Relaxed structures: SiS2

The amount of As in SiS2 was varied, by putting it in place of one S atom in cells of 24 and 6 atoms. In each cell the atoms and the lattice relaxed.

As substituting for S in SiS2 (I-42d), 6.25% As, spin-polarized, relaxed in PBE (VASP):
24
Lattice="5.6501 -5.6213 -0.0582 -5.6501 -5.6213 0.0582 0.0888 -5.6213 -8.8205" pbc="T T T"
Si 5.689 -11.221 -8.826
S 1.265 -12.662 -7.682
S -1.127 -9.858 -7.741
S 4.446 -9.866 -7.675
S 1.253 -7.03 -7.692
Si 0.03 -14.061 -6.591
Si 0.057 -8.447 -6.608
S -1.357 -12.832 -5.498
S -4.182 -9.654 -5.478
S 1.468 -9.654 -5.519
S -1.357 -7.262 -5.498
Si 2.906 -8.44 -4.464
Si -2.772 -8.447 -4.388
S 1.671 -7.04 -3.373
S -1.51 -4.244 -3.38
S -1.587 -9.858 -3.255
S -3.967 -7.03 -3.304
Si -2.753 -5.6 -2.229
Si 2.834 -5.637 -2.223
As 1.424 -9.769 -1.117
S -1.37 -6.842 -1.12
S 4.217 -6.842 -1.114
S 1.424 -4.437 -1.117
Si 0.013 -5.637 -0.012

As substituting for S in SiS2 (I-42d), 25% As, spin-polarized, relaxed in PBE (VASP):
6
Lattice="0 5.5077 0 -5.5655 0 0.2624 2.5846 2.7538 4.506" pbc="T T T"
Si -5.544 5.495 0.279
S -1.287 1.298 1.171
S -4.377 4.052 1.41
Si -0.121 2.742 2.301
S 1.243 6.996 3.412
As -1.54 4.202 3.543

As substituting for S in SiS2 (I-42d), 25% As, spin-polarized, relaxed in r2SCAN (GPAW):
6
Lattice="0 5.4302 0 -5.4539 0 0.251 2.5426 2.7151 4.5197" pbc="T T T"
Si -5.432 5.416 0.27
S -1.287 1.289 1.161
S -4.259 4.004 1.413
Si -0.114 2.701 2.303
S 1.225 6.876 3.421
As -1.502 4.148 3.547
